Crystal record: CoPdB (Ima2)

CoPdB was modelled from CoNiB (Ima2; itself made from Ni2B by substitution) by replacing Ni by Pd.

We optimised the atoms and lattice with plane-wave PBEsol in VASP, keeping the symmetry. We then ran PBE (GPAW) on the result. For comparison we relaxed it with the machine-learned potential PET-OMat-S.

Computing times, on virtual CPUs of a shared server
Method | k-points | One run
PBEsol (VASP) | 11×11×11 | not given
PBE (GPAW) | 11×11×11 | 6.6 min on 6 CPUs
PET-OMat-S | n/a | under 1 s on 1 CPU
One run is the wall time to compute the 6-atom cell from scratch, at fixed geometry with those k-points, plus any analysis of its bands, orbitals and charges, which differs between methods.

A machine-learned potential finds that this structure, once disturbed, distorts and gains at least 28 meV per atom. The density of states is a broadened average over interpolated bands, and can be 20% or more from the value at the Fermi level itself. Bulk CoPdB was computed with parallel spins. At its relaxed geometry under PBEsol, the lower of two antiparallel starts ends within 15 meV per magnetic atom, so the true order is left open.

Formation energy (eV/atom): PBEsol gives −0.090, PET-OMat-S gives −0.037
Spin moment per atom (μB): PBEsol gives 0.21, PBE gives 0.27
Volume per atom (Å³): PBEsol gives 10.01, PET-OMat-S gives 10.41
Density of states at E_F (states/eV per atom): PBEsol gives 0.94, PBE gives 0.94

It has no band gap in PBEsol, and the states at the Fermi level are mainly Co d and Pd d. Local-orbital BLYP in the program SIESTA disagrees on the volume per atom, giving 11.23 Å³.

At 0 K, PET-OMat-S finds it unstable, with imaginary vibration at the zone centre (down to 111i cm⁻¹).

{"space_group": "Ima2 (No. 46)", "abc_angstrom": [4.444, 5.248, 5.149], "angles": [90, 90, 90], "sites": [["B", "4a", 0, 0, 0.2661], ["Co", "4b", 0.25, 0.6578, 0.0591], ["Pd", "4b", 0.25, 0.3457, 0.4249]]}